Relaxed structures: LaLuCu2O6

In LaLuCu2O6, every Cu atom was replaced by Ag or Au. Each began in the structure of LaLuCu2O6, and the atoms and the lattice relaxed within its symmetry.

LaLuAg2O6 (R32), unstable to distortion according to a learned potential, relaxed in PBEsol (VASP):
{"group": "R32", "cell": {"a": 5.775, "c": 13.157}, "sites": [["Ag", "6c", 0, 0, 0.2518], ["La", "3b", 0, 0, 0.5], ["Lu", "3a", 0, 0, 0], ["O", "9d", 0, 0.3742, 0], ["O", "9e", 0, 0.5941, 0.5]]}

LaLuAg2O6 (R32), unstable to distortion according to a learned potential, relaxed in BEEF-vdW (VASP):
{"group": "R32", "cell": {"a": 5.889, "c": 13.568}, "sites": [["Ag", "6c", 0, 0, 0.2516], ["La", "3b", 0, 0, 0.5], ["Lu", "3a", 0, 0, 0], ["O", "9d", 0, 0.3699, 0], ["O", "9e", 0, 0.5995, 0.5]]}

LaLuAu2O6 (R32), unstable to distortion according to a learned potential, relaxed in PBEsol (VASP):
{"group": "R32", "cell": {"a": 5.884, "c": 13.086}, "sites": [["Au", "6c", 0, 0, 0.2525], ["La", "3b", 0, 0, 0.5], ["Lu", "3a", 0, 0, 0], ["O", "9d", 0, 0.3669, 0], ["O", "9e", 0, 0.6011, 0.5]]}

LaLuAu2O6 (R32), unstable to distortion according to a learned potential, relaxed in BEEF-vdW (VASP):
{"group": "R32", "cell": {"a": 5.978, "c": 13.549}, "sites": [["Au", "6c", 0, 0, 0.2521], ["La", "3b", 0, 0, 0.5], ["Lu", "3a", 0, 0, 0], ["O", "9d", 0, 0.3641, 0], ["O", "9e", 0, 0.6051, 0.5]]}

LaLuAu2O6 (R32), held on the lattice of LaLuCu2O6, relaxed in r2SCAN (VASP):
{"group": "R32", "cell": {"a": 5.449, "c": 12.843}, "sites": [["Au", "6c", 0, 0, 0.254], ["La", "3b", 0, 0, 0.5], ["Lu", "3a", 0, 0, 0], ["O", "9d", 0, 0.3729, 0], ["O", "9e", 0, 0.5886, 0.5]]}

LaLuAu2O6 (R32), held on the lattice of LaLuCu2O6, relaxed in PBEsol (VASP):
{"group": "R32", "cell": {"a": 5.437, "c": 12.728}, "sites": [["Au", "6c", 0, 0, 0.2544], ["La", "3b", 0, 0, 0.5], ["Lu", "3a", 0, 0, 0], ["O", "9d", 0, 0.3717, 0], ["O", "9e", 0, 0.5891, 0.5]]}

LaLuAu2O6 (R32), held on the lattice of LaLuCu2O6, relaxed in BEEF-vdW (VASP):
{"group": "R32", "cell": {"a": 5.549, "c": 13.017}, "sites": [["Au", "6c", 0, 0, 0.2536], ["La", "3b", 0, 0, 0.5], ["Lu", "3a", 0, 0, 0], ["O", "9d", 0, 0.3711, 0], ["O", "9e", 0, 0.5931, 0.5]]}
